Relaxed structures: CsCoCl3

In CsCoCl3, one Co atom in 6 was replaced by Fe, Cu or Ag. All runs used one cell of 30 atoms, in which the atoms and the lattice relaxed.

CsCoCl3 (P63/mmc), spin-polarized, relaxed in PBEsol (VASP):
{"group": "P6_3/mmc", "cell": {"a": 7.128, "c": 5.782}, "sites": [["Cl", "6h", 0.1541, 0.3082, 0.25], ["Co", "2a", 0, 0, 0], ["Cs", "2d", "1/3", "2/3", 0.75]]}

Fe substituting for Co in CsCoCl3 (P63/mmc), 1 in 6, spin-polarized, relaxed in PBEsol (VASP):
{"group": "R-3", "cell": {"a": 12.366, "c": 17.357}, "sites": [["Cl", "18f", 0.0001, 0.845, 0.0834], ["Cl", "18f", 0.0006, 0.1544, 0.5834], ["Cl", "18f", 0.0006, 0.8458, 0.7502], ["Co", "3b", 0, 0, 0.5], ["Co", "6c", 0, 0, 0.1682], ["Co", "6c", 0, 0, 0.3333], ["Cs", "18f", 0.0006, 0.3362, 0.0834], ["Fe", "3a", 0, 0, 0]]}

Cu substituting for Co in CsCoCl3 (P63/mmc), 1 in 6, spin-polarized, relaxed in PBEsol (VASP):
{"group": "P-1", "cell": {"a": 9.184, "b": 9.185, "c": 9.187, "alpha": 84.48, "beta": 84.47, "gamma": 84.48}, "sites": [["Cl", "2i", 0.0674, 0.9131, 0.2588], ["Cl", "2i", 0.0869, 0.2414, 0.4327], ["Cl", "2i", 0.095, 0.407, 0.7518], ["Cl", "2i", 0.2411, 0.9327, 0.5868], ["Cl", "2i", 0.2517, 0.095, 0.9069], ["Cl", "2i", 0.2632, 0.4167, 0.0692], ["Cl", "2i", 0.407, 0.2517, 0.5951], ["Cl", "2i", 0.4167, 0.5693, 0.7633], ["Cl", "2i", 0.4307, 0.7368, 0.0833], ["Co", "1e", 0.5, 0.5, 0], ["Co", "2i", 0.1702, 0.1703, 0.6702], ["Co", "2i", 0.3308, 0.3308, 0.8308], ["Cs", "2i", 0.0828, 0.752, 0.914], ["Cs", "2i", 0.248, 0.5859, 0.4172], ["Cs", "2i", 0.414, 0.0828, 0.252], ["Cu", "1b", 0, 0, 0.5]]}

Ag substituting for Co in CsCoCl3 (P63/mmc), 1 in 6, spin-polarized, relaxed in PBEsol (VASP):
{"group": "R-3", "cell": {"a": 12.347, "c": 17.776}, "sites": [["Ag", "3a", 0, 0, 0], ["Cl", "18f", 0.0002, 0.16, 0.901], ["Cl", "18f", 0.001, 0.1551, 0.2566], ["Cl", "18f", 0.0015, 0.8481, 0.4184], ["Co", "3b", 0, 0, 0.5], ["Co", "6c", 0, 0, 0.1751], ["Co", "6c", 0, 0, 0.335], ["Cs", "18f", 0.0002, 0.3275, 0.0811]]}
